Computed properties of Ba2LuO3Cl (P4/nmm)

This crystal was modelled from Sr2ScO3Cl (P4/nmm) by replacing Sr by Ba, then replacing Sc by Lu.

How was it computed?
r2SCAN: meta-GGA DFT (our DFT code), gave the structure
HSE06: hybrid DFT (our DFT code), at the r2SCAN geometry
PBEsol: plane-wave DFT (our DFT code), relaxed for itself

Computing times, on virtual CPUs of a shared Intel Xeon server
Method | k-points | One run
r2SCAN (our DFT code) | 7×7×2 | 2.1 min on 1 CPU
PBEsol (our DFT code) | 7×7×2 | 82 s on 1 CPU
OFR2 (VASP) | 7×7×2 | not given
r2SCAN+rVV10 (our DFT code) | 7×7×2 | 58 s on 1 CPU
HSE06 (our DFT code) | 4×4×1 | 1.9 min on 1 CPU
DD-RSH-CAM (our DFT code) | 4×4×1 | 3.6 min on 1 CPU
One run is the wall time to compute the 14-atom cell from scratch, at fixed geometry with those k-points, plus any analysis of its bands, orbitals and charges, which differs between methods. One run of DD-RSH-CAM (our DFT code) leaves out the run for its permittivity.

Where are the atoms?
The crystal is tetragonal (P4/nmm). Its primitive cell in extended XYZ format, in Å:
14
Lattice="3.0618 0 3.0618 3.0618 0 -3.0618 0 14.8365 0" pbc="T T T"
O 1.531 13.71 1.531
O 1.531 1.127 -1.531
O 0 3.542 0
O 3.062 11.294 0
O 3.062 3.542 0
O 0 11.294 0
Cl 1.531 8.554 1.531
Cl 1.531 6.283 -1.531
Lu 1.531 11.623 1.531
Lu 1.531 3.214 -1.531
Ba 1.531 1.412 1.531
Ba 1.531 13.425 -1.531
Ba 1.531 5.218 1.531
Ba 1.531 9.618 -1.531

What is known of its stability?
At 0 K, r2SCAN finds no imaginary vibration at the zone centre, though the machine-learned potential MACE-MPA-0 finds it unstable, with imaginary vibration in a supercell of 56 atoms (down to 58i cm⁻¹).

What does the calculation predict?
Band gap (eV): r2SCAN gives 3.58, HSE06 gives 4.86, PBEsol gives 3.13
Formation energy (eV/atom): r2SCAN gives −3.283, PBEsol gives −3.056
Volume per atom (Å³): r2SCAN gives 19.87, PBEsol gives 19.31
Mean static permittivity: r2SCAN gives 23.0

In r2SCAN the gap is direct; the valence edge is mainly O p and Lu f; the conduction edge is mainly Ba d. The hybrid DD-RSH-CAM in our DFT code disagrees on the band gap, giving 6.44 eV.